Crystal record: Cd2SbCl (R-3m)

Cd2SbCl was modelled from Cd2AsCl (R-3m; itself made from MnTe by substitution) by replacing As by Sb.

PBE: plane-wave DFT (VASP), gave the structure
PET-OMAD-S: machine-learned potential, relaxed for itself
r2SCAN: meta-GGA DFT (our DFT code), relaxed for itself

Computing times, on virtual CPUs of a shared Intel Xeon (Granite Rapids) server
Method | k-points | One run
PBE (VASP) | 10×10×10 | not given
r2SCAN (our DFT code) | 10×10×10 | 56 s on 1 CPU
PET-OMAD-S | n/a | under 1 s on 1 CPU
One run is the wall time to compute the 4-atom cell from scratch, at fixed geometry with those k-points, plus any analysis of its bands, orbitals and charges, which differs between methods.

A machine-learned potential finds that this structure, once disturbed, distorts and gains at least 77 meV per atom. The density of states is a broadened average over interpolated bands, and can be 20% or more from the value at the Fermi level itself. The Fermi velocity is from interpolated bands, which at times puts it 10 to 20% too low.

Formation energy (eV/atom): PBE gives −0.286, PET-OMAD-S gives −0.273, r2SCAN gives −0.399
Volume per atom (Å³): PBE gives 27.77, PET-OMAD-S gives 25.63, r2SCAN gives 26.78
Density of states at E_F (states/eV per atom): PBE gives 0.28, r2SCAN gives 0.23
Mean Fermi velocity (10⁵ m/s): PBE gives 6.8, r2SCAN gives 6.9

It has no band gap in PBE, and the states at the Fermi level are mainly Sb p and Cd s.

At 0 K, PET-OMAD-S finds it unstable against strain.

Trigonal, R-3m (No. 166, hexagonal axes), with a = 4.344 Å, c = 20.389 Å
Cl 3b (0, 0, 1/2)
Sb 3a (0, 0, 0)
Cd 6c (0, 0, 0.2584)